Relaxed structures: InGa4As2Sb3

Biaxial strain was applied to InGa4As2Sb3 in the (001) plane. Positive strain is tensile. Indices refer to the conventional cell of the ordered crystal (I-4m2). The atoms and the rest of the lattice relaxed, so that the only stress is the imposed one.

InGa4As2Sb3 (I-4m2), +0.8% biaxial strain in the (001) plane, relaxed in PBEsol (VASP):
{"group": "I-4m2", "cell": {"a": 4.299, "c": 29.764}, "sites": [["As", "4f", 0, 0.5, 0.1542], ["Ga", "4e", 0, 0, 0.1988], ["Ga", "4e", 0, 0, 0.3904], ["In", "2a", 0, 0, 0], ["Sb", "2d", 0, 0.5, 0.75], ["Sb", "4f", 0, 0.5, 0.5586]]}

InGa4As2Sb3 (I-4m2), +1.6% biaxial strain in the (001) plane, relaxed in PBEsol (VASP):
{"group": "I-4m2", "cell": {"a": 4.333, "c": 29.516}, "sites": [["As", "4f", 0, 0.5, 0.1542], ["Ga", "4e", 0, 0, 0.1988], ["Ga", "4e", 0, 0, 0.3904], ["In", "2a", 0, 0, 0], ["Sb", "2d", 0, 0.5, 0.75], ["Sb", "4f", 0, 0.5, 0.5587]]}

InGa4As2Sb3 (I-4m2), +2.4% biaxial strain in the (001) plane, relaxed in PBEsol (VASP):
{"group": "I-4m2", "cell": {"a": 4.368, "c": 29.267}, "sites": [["As", "4f", 0, 0.5, 0.1543], ["Ga", "4e", 0, 0, 0.1988], ["Ga", "4e", 0, 0, 0.3903], ["In", "2a", 0, 0, 0], ["Sb", "2d", 0, 0.5, 0.75], ["Sb", "4f", 0, 0.5, 0.5587]]}

InGa4As2Sb3 (I-4m2), +2.4% biaxial strain in the (001) plane, other dimensions held, relaxed in PBEsol (VASP):
{"group": "I-4m2", "cell": {"a": 4.368, "c": 29.998}, "sites": [["As", "4f", 0, 0.5, 0.1542], ["Ga", "4e", 0, 0, 0.1988], ["Ga", "4e", 0, 0, 0.3906], ["In", "2a", 0, 0, 0], ["Sb", "2d", 0, 0.5, 0.75], ["Sb", "4f", 0, 0.5, 0.5585]]}
